Crystal record: BaCdIn3 (I-4m2)

BaCdIn3 was built from BaZnIn3 (I-4m2) by replacing Zn by Cd.

How was it computed?
We optimised the atoms and lattice with plane-wave PBEsol in our DFT code, keeping the symmetry. For comparison we relaxed it with the hybrid HSE06 (our DFT code), the machine-learned potential MACE-MPA-0 and r2SCAN (our DFT code).

Computing times, on virtual CPUs of a shared Intel Xeon server
Method | k-points | One run
PBEsol (our DFT code) | 8×8×8 | 2.1 min on 1 CPU
r2SCAN (our DFT code) | 8×8×8 | 3.3 min on 1 CPU
OFR2 (VASP) | 8×8×8 | not given
HSE06 (our DFT code) | 7×7×7 | 2.6 min on 8 CPUs
MACE-MPA-0 | n/a | 2.4 s on 1 CPU
One run is the wall time to compute the 5-atom cell from scratch, at fixed geometry with those k-points, plus any analysis of its bands, orbitals and charges, which differs between methods.

HSE06 tends to make a metal's bands too wide and its moments too large, so a GGA is often nearer to measurement. The density of states is a broadened average over interpolated bands, and can be 20% or more from the value at the Fermi level itself.

What does the calculation predict?
Property | PBEsol | HSE06 | MACE-MPA-0 | r2SCAN
Formation energy (eV/atom) | −0.393 | −0.437 | −0.358 | −0.487
Volume per atom (Å³) | 28.33 | 29.60 | 30.31 | 29.43
Bulk modulus (GPa) | 42 | n/a | 33 | 41
Density of states at E_F (states/eV per atom) | 0.33 | 0.27 | n/a | 0.31
Shear modulus (GPa) | 21 | n/a | 13 | 22
Debye temperature from elasticity (K) | 190 | n/a | 152 | 193
Highest phonon at Γ (cm⁻¹) | 163 | 159 | 144 | 157

It has no band gap in PBEsol. It has none in HSE06 either.

What is known of its stability?
At 0 K, PBEsol finds no imaginary vibration at the zone centre.

Where are the atoms?
The crystal is tetragonal (I-4m2). Its primitive cell in POSCAR format:
BaCdIn3
1.0
-4.8132 0 0
0 4.8132 0
2.4066 -2.4066 -6.1148
Cd In Ba
1 3 1
Direct
0.25 0.75 0.5
0.75 0.25 0.5
0.6151 0.6151 0.2302
0.3849 0.3849 0.7698
0 0 0